NaMn3Fe4O12 (Im-3)

The starting structure is that of NaV4Mn3O12 (R-3), with V replaced by Fe.

Method
VASP relaxed the atoms and the lattice in PBE+U, with PBE PAW potentials (O, Na_pv, Mn_pv, Fe_pv), a 520 eV cutoff, Gaussian smearing of 0.05 eV, U = 3.9 eV on Mn d, U = 5.3 eV on Fe d and 4×4×4 k-points along the computed cell's own vectors. r2SCAN was run once at that geometry, with no U, from the same starting spins. The spins are collinear and spin–orbit coupling is left out, so no moment has an orbital part. An atom's moment is the part within a sphere round it, so the atoms' moments needn't add up to the cell's. In a test, such moments on V to Ni lay typically 0.2 to 0.4 μB from measured ordered moments. In a test, a search of spin orders like the one below ended with antiparallel spins for three in four known antiferromagnets, and with parallel ones for seven in eight ferromagnets.

Computing times, on virtual CPUs of a shared Intel Xeon server
Method | k-points | Work | Runs | Total CPU time
PBE+U (VASP) | 4×4×4 | 1 cell of 20 atoms, relaxed | 5 | 63 min
r2SCAN (VASP) | 4×4×4 | 1 cell of 20 atoms, fixed geometry | 1 | 18 min
A total includes any relaxation, mostly from another method's geometry, and further runs for band edges, spin states, other properties or references, whose cells and meshes can differ.

In a metal, r2SCAN tends to overstate moments. The PBE+U formation energy is against the pure elements, each relaxed by the same method but with no U on Mn or Fe. It includes the fitted corrections of Wang et al. (2021) that the Materials Project uses: −0.687 eV for each O, −1.668 eV for each Mn and −2.256 eV for each Fe. In a test on known compounds, such values lay typically 0.05 eV per atom from measured enthalpies, and over 0.18 in one case of ten. It doesn't show whether the crystal is stable against other compounds.

Structure
The crystal is cubic (Im-3). Its 20-atom cell in POSCAR format:
NaMn3Fe4O12
1.0
5.2859 3.0518 2.158
-5.2859 3.0518 2.158
0 -6.1037 2.158
O Na Mn Fe
12 1 3 4
Direct
0.3136 0.4948 0.1813
0.3136 0.1323 0.8187
0.6864 0.8677 0.1813
0.6864 0.5052 0.8187
0.1813 0.3136 0.4948
0.8187 0.3136 0.1323
0.1813 0.6864 0.8677
0.8187 0.6864 0.5052
0.4948 0.1813 0.3136
0.1323 0.8187 0.3136
0.8677 0.1813 0.6864
0.5052 0.8187 0.6864
0 0 0
0.5 0.5 0
0 0.5 0.5
0.5 0 0.5
0.5 0.5 0.5
0 0.5 0
0.5 0 0
0 0 0.5

Spin moments in μB, in the same order of atoms:
PBE+U: 0.06 0.06 0.06 0.06 0.06 0.06 0.06 0.06 0.06 0.06 0.06 0.06 0.00 3.94 3.94 3.94 4.16 4.16 4.16 4.16
r2SCAN: 0.17 0.17 0.17 0.17 0.17 0.17 0.17 0.17 0.17 0.17 0.17 0.17 0.00 3.81 3.81 3.81 3.88 3.88 3.88 3.88

Results
Net spin moment of the 20-atom cell: PBE+U gives 30.00 μB, r2SCAN gives 30.00 μB
Formation energy: PBE+U gives −1.724 eV/atom
Volume: PBE+U gives 10.44 Å³ per atom

In PBE+U the state given has parallel spins, and no gap or one of under 0.1 eV. Its spins started with sizes of 5 μB on Mn and 5 μB on Fe. The crystal was first relaxed from a start with parallel spins, and two other patterns of signs were then tried at that geometry. The first state is the one given. The nearest other had antiparallel spins that don't cancel, with a net moment of 3.53 μB for this cell, and lay 24 meV per atom of Fe or Mn above it. An order that wasn't tried may lie lower. The relaxation kept the symmetry of the atoms and their starting spins. Any distortions of under 0.02 Å were then averaged out. The crystal started in the space group R-3 and ended in Im-3.